Relaxed structures: Zr2Ta2FeCo

In Zr2Ta2FeCo, every Ta atom was replaced by Nb or Sn. Each began in the structure of Zr2Ta2FeCo, and the atoms and the lattice relaxed within its symmetry.

Zr2Ta2FeCo (P4212), relaxed in PBEsol (VASP):
{"group": "P42_12", "cell": {"a": 6.104, "c": 5.234}, "sites": [["Co", "2c", 0, 0.5, 0.7455], ["Fe", "2c", 0, 0.5, 0.2664], ["Ta", "4f", 0.1667, 0.1667, 0.5], ["Zr", "4e", 0.1652, 0.8348, 0]]}

Zr2Ta2FeCo (P4212), relaxed in r2SCAN (VASP):
{"group": "P42_12", "cell": {"a": 6.131, "c": 5.325}, "sites": [["Co", "2c", 0, 0.5, 0.7462], ["Fe", "2c", 0, 0.5, 0.2686], ["Ta", "4f", 0.1684, 0.1684, 0.5], ["Zr", "4e", 0.1659, 0.8341, 0]]}

Zr2Ta2FeCo (P4212), relaxed in MS1 (VASP):
{"group": "P42_12", "cell": {"a": 6.099, "c": 5.323}, "sites": [["Co", "2c", 0, 0.5, 0.7452], ["Fe", "2c", 0, 0.5, 0.2699], ["Ta", "4f", 0.1679, 0.1679, 0.5], ["Zr", "4e", 0.1675, 0.8325, 0]]}

Zr2Nb2FeCo (P4212), relaxed in r2SCAN (VASP):
{"group": "P42_12", "cell": {"a": 6.152, "c": 5.303}, "sites": [["Co", "2c", 0, 0.5, 0.7473], ["Fe", "2c", 0, 0.5, 0.2702], ["Nb", "4f", 0.165, 0.165, 0.5], ["Zr", "4e", 0.1677, 0.8323, 0]]}

Zr2Nb2FeCo (P4212), relaxed in MS1 (VASP):
{"group": "P42_12", "cell": {"a": 6.127, "c": 5.32}, "sites": [["Co", "2c", 0, 0.5, 0.7463], ["Fe", "2c", 0, 0.5, 0.2691], ["Nb", "4f", 0.1655, 0.1655, 0.5], ["Zr", "4e", 0.1686, 0.8314, 0]]}

Zr2Sn2FeCo (P4212), spin-polarized, relaxed in r2SCAN (VASP) (doubtful):
{"group": "P42_12", "cell": {"a": 6.778, "c": 4.81}, "sites": [["Co", "2c", 0, 0.5, 0.756], ["Fe", "2c", 0, 0.5, 0.2594], ["Sn", "4f", 0.1514, 0.1514, 0.5], ["Zr", "4e", 0.1658, 0.8342, 0]]}

Zr2Sn2FeCo (P4212), spin-polarized, relaxed in MS1 (VASP) (doubtful):
{"group": "P42_12", "cell": {"a": 6.697, "c": 4.811}, "sites": [["Co", "2c", 0, 0.5, 0.7407], ["Fe", "2c", 0, 0.5, 0.2696], ["Sn", "4f", 0.1512, 0.1512, 0.5], ["Zr", "4e", 0.1687, 0.8313, 0]]}
